Relaxed structures: HfWTi3C5

One point defect at a time was put into HfWTi3C5: Ti vacancy (site 3 of 3); Ti-on-Hf antisite; Ti-on-W antisite. The perfect cell has 40 atoms. Its lattice was held, and the atoms relaxed.

HfWTi3C5 (R3m), relaxed in r2SCAN:
{"group": "R3m", "cell": {"a": 3.107, "c": 38.112}, "sites": [["C", "3a", 0, 0, 0.2014], ["C", "3a", 0, 0, 0.3974], ["C", "3a", 0, 0, 0.6], ["C", "3a", 0, 0, 0.803], ["C", "3a", 0, 0, 0.9986], ["Hf", "3a", 0, 0, 0.0992], ["Ti", "3a", 0, 0, 0.2994], ["Ti", "3a", 0, 0, 0.6975], ["Ti", "3a", 0, 0, 0.9012], ["W", "3a", 0, 0, 0.5024]]}

A neutral Ti vacancy (site 3 of 3) in HfWTi3C5 (R3m), 40-atom cell, relaxed in r2SCAN:
{"group": "R3m", "cell": {"a": 6.215, "c": 38.112}, "sites": [["C", "3a", 0, 0, 0.0007], ["C", "3a", 0, 0, 0.1972], ["C", "3a", 0, 0, 0.3995], ["C", "3a", 0, 0, 0.6033], ["C", "3a", 0, 0, 0.7987], ["C", "9b", 0.0015, 0.5007, 0.1968], ["C", "9b", 0.0104, 0.5052, 0.6015], ["C", "9b", 0.1667, 0.3334, 0.1319], ["C", "9b", 0.1671, 0.3341, 0.7337], ["C", "9b", 0.172, 0.3439, 0.3361], ["Hf", "3a", 0, 0, 0.9003], ["Hf", "9b", 0.0035, 0.5017, 0.9026], ["Ti", "3a", 0, 0, 0.0978], ["Ti", "3a", 0, 0, 0.7005], ["Ti", "9b", 0.0002, 0.5001, 0.0987], ["Ti", "9b", 0.1673, 0.3345, 0.6358], ["Ti", "9b", 0.1699, 0.3397, 0.0325], ["W", "3a", 0, 0, 0.498], ["W", "9b", 0.1676, 0.3351, 0.8309]]}

A neutral Ti vacancy (site 3 of 3) in HfWTi3C5 (R3m), 40-atom cell, relaxed in PBEsol:
{"group": "R3m", "cell": {"a": 6.171, "c": 37.859}, "sites": [["C", "3a", 0, 0, 0.1035], ["C", "3a", 0, 0, 0.2984], ["C", "3a", 0, 0, 0.5009], ["C", "3a", 0, 0, 0.6972], ["C", "3a", 0, 0, 0.8994], ["C", "9b", 0.0009, 0.5004, 0.6969], ["C", "9b", 0.0088, 0.5044, 0.1022], ["C", "9b", 0.1667, 0.3334, 0.6316], ["C", "9b", 0.1668, 0.3336, 0.2334], ["C", "9b", 0.171, 0.3419, 0.8359], ["Hf", "3a", 0, 0, 0.4004], ["Hf", "9b", 0.0027, 0.5014, 0.4023], ["Ti", "3a", 0, 0, 0.2006], ["Ti", "3a", 0, 0, 0.598], ["Ti", "9b", 0.0005, 0.5003, 0.5986], ["Ti", "9b", 0.1672, 0.3344, 0.1358], ["Ti", "9b", 0.1692, 0.3385, 0.5327], ["W", "3a", 0, 0, 0.9978], ["W", "9b", 0.1674, 0.3348, 0.3309]]}

A neutral Ti-on-Hf antisite in HfWTi3C5 (R3m), 40-atom cell, relaxed in r2SCAN:
{"group": "R3m", "cell": {"a": 6.215, "c": 38.112}, "sites": [["C", "3a", 0, 0, 0.0012], ["C", "3a", 0, 0, 0.197], ["C", "3a", 0, 0, 0.4001], ["C", "3a", 0, 0, 0.6024], ["C", "3a", 0, 0, 0.7986], ["C", "9b", 0.0001, 0.5, 0.4001], ["C", "9b", 0.001, 0.5005, 0.001], ["C", "9b", 0.0074, 0.5037, 0.6018], ["C", "9b", 0.1673, 0.3345, 0.1324], ["C", "9b", 0.1702, 0.3404, 0.5311], ["Hf", "9b", 0.1669, 0.3338, 0.2338], ["Ti", "3a", 0, 0, 0.0993], ["Ti", "3a", 0, 0, 0.3022], ["Ti", "3a", 0, 0, 0.7003], ["Ti", "3a", 0, 0, 0.9022], ["Ti", "9b", 0.0002, 0.5001, 0.7004], ["Ti", "9b", 0.1668, 0.3336, 0.4322], ["Ti", "9b", 0.1671, 0.3342, 0.6353], ["W", "3a", 0, 0, 0.4975], ["W", "9b", 0.0047, 0.5024, 0.4983]]}

A neutral Ti-on-Hf antisite in HfWTi3C5 (R3m), 40-atom cell, relaxed in PBEsol:
{"group": "R3m", "cell": {"a": 6.171, "c": 37.859}, "sites": [["C", "3a", 0, 0, 0.0013], ["C", "3a", 0, 0, 0.197], ["C", "3a", 0, 0, 0.4], ["C", "3a", 0, 0, 0.6027], ["C", "3a", 0, 0, 0.7984], ["C", "9b", 0, 0.5, 0.4], ["C", "9b", 0.0009, 0.5005, 0.0011], ["C", "9b", 0.0076, 0.5038, 0.602], ["C", "9b", 0.1672, 0.3344, 0.1321], ["C", "9b", 0.1703, 0.3405, 0.5312], ["Hf", "9b", 0.1669, 0.3338, 0.2339], ["Ti", "3a", 0, 0, 0.0991], ["Ti", "3a", 0, 0, 0.3021], ["Ti", "3a", 0, 0, 0.7003], ["Ti", "3a", 0, 0, 0.9021], ["Ti", "9b", 0.0001, 0.5, 0.7004], ["Ti", "9b", 0.1668, 0.3335, 0.4321], ["Ti", "9b", 0.1671, 0.3342, 0.6355], ["W", "3a", 0, 0, 0.4977], ["W", "9b", 0.0038, 0.5019, 0.4981]]}

A neutral Ti-on-W antisite in HfWTi3C5 (R3m), 40-atom cell, relaxed in r2SCAN:
{"group": "R3m", "cell": {"a": 6.215, "c": 38.112}, "sites": [["C", "3a", 0, 0, 0.1026], ["C", "3a", 0, 0, 0.2986], ["C", "3a", 0, 0, 0.5013], ["C", "3a", 0, 0, 0.6969], ["C", "3a", 0, 0, 0.9], ["C", "9b", 0.0007, 0.5003, 0.2988], ["C", "9b", 0.1667, 0.3334, 0.8347], ["C", "9b", 0.1668, 0.3336, 0.4359], ["C", "9b", 0.1668, 0.3336, 0.2334], ["C", "9b", 0.1673, 0.3346, 0.0302], ["Hf", "3a", 0, 0, 0.4011], ["Hf", "9b", 0.1671, 0.3341, 0.7338], ["Ti", "3a", 0, 0, 0.2008], ["Ti", "3a", 0, 0, 0.5984], ["Ti", "3a", 0, 0, 0.8024], ["Ti", "3a", 0, 0, 0.9976], ["Ti", "9b", 0.0001, 0.5001, 0.8025], ["Ti", "9b", 0.0008, 0.5004, 0.5992], ["Ti", "9b", 0.1668, 0.3336, 0.5341], ["W", "9b", 0.1669, 0.3339, 0.3308]]}

A neutral Ti-on-W antisite in HfWTi3C5 (R3m), 40-atom cell, relaxed in PBEsol:
{"group": "R3m", "cell": {"a": 6.171, "c": 37.859}, "sites": [["C", "3a", 0, 0, 0.103], ["C", "3a", 0, 0, 0.2983], ["C", "3a", 0, 0, 0.5014], ["C", "3a", 0, 0, 0.6969], ["C", "3a", 0, 0, 0.8999], ["C", "9b", 0.0001, 0.5001, 0.2986], ["C", "9b", 0.1667, 0.3334, 0.8348], ["C", "9b", 0.1668, 0.3336, 0.4362], ["C", "9b", 0.1668, 0.3336, 0.2333], ["C", "9b", 0.1671, 0.3341, 0.0301], ["Hf", "3a", 0, 0, 0.4011], ["Hf", "9b", 0.167, 0.3341, 0.7339], ["Ti", "3a", 0, 0, 0.2008], ["Ti", "3a", 0, 0, 0.5984], ["Ti", "3a", 0, 0, 0.8025], ["Ti", "3a", 0, 0, 0.9975], ["Ti", "9b", 0.0001, 0.5, 0.8026], ["Ti", "9b", 0.0007, 0.5003, 0.5991], ["Ti", "9b", 0.1668, 0.3335, 0.5341], ["W", "9b", 0.1668, 0.3336, 0.3307]]}
